Computed properties of Hf4ZrC5 (Immm)

Hf4ZrC5 was modelled from Hf4ZrN5 (Immm; itself made from HfN by substitution) by replacing N by C.

How was it computed?
r2SCAN: meta-GGA DFT (VASP), gave the structure
PBEsol: plane-wave DFT (Quantum ESPRESSO), relaxed for itself
PET-MAD-S 1.6: machine-learned potential, relaxed for itself

Computing times, on virtual CPUs of a shared Intel Xeon server
Method | k-points | One run
r2SCAN (VASP) | 9×9×9 | not given
r2SCAN (GPAW) | 9×9×9 | 44 min on 8 CPUs
PBEsol (Quantum ESPRESSO) | 9×9×9 | not given
LAK (VASP) | 9×9×9 | not given
PET-MAD-S 1.6 | n/a | under 1 s on 1 CPU
One run is the wall time to compute the 10-atom cell from scratch, at fixed geometry with those k-points, plus any analysis of its bands, orbitals and charges, which differs between methods.

The formation energy's elemental references include diamond-cubic C. The density of states is a broadened average over interpolated bands, and can be 20% or more from the value at the Fermi level itself.

What does the calculation predict?
Formation energy (eV/atom): r2SCAN gives −1.156, PBEsol gives −1.002, PET-MAD-S 1.6 gives −1.110
Volume per atom (Å³): r2SCAN gives 12.57, PBEsol gives 12.34, PET-MAD-S 1.6 gives 12.63
Bulk modulus (GPa): PET-MAD-S 1.6 gives 215
Density of states within 0.4 eV of E_F (states/eV per atom): r2SCAN gives 0.13, PBEsol gives 0.15

It has no band gap in r2SCAN, and the states at the Fermi level are mainly C p and Hf d.

What is known of its stability?
At 0 K, PET-MAD-S 1.6 finds no imaginary vibration in a supercell of 80 atoms.

Where are the atoms?
{"space_group": "Immm (No. 71)", "abc_angstrom": [3.289, 4.647, 16.443], "angles": [90, 90, 90], "sites": [["C", "4j", 0.5, 0, 0.1015], ["C", "2d", 0, 0.5, 0], ["C", "4j", 0, 0.5, 0.2], ["Zr", "2a", 0, 0, 0], ["Hf", "4i", 0, 0, 0.3996], ["Hf", "4i", 0, 0, 0.2004]]}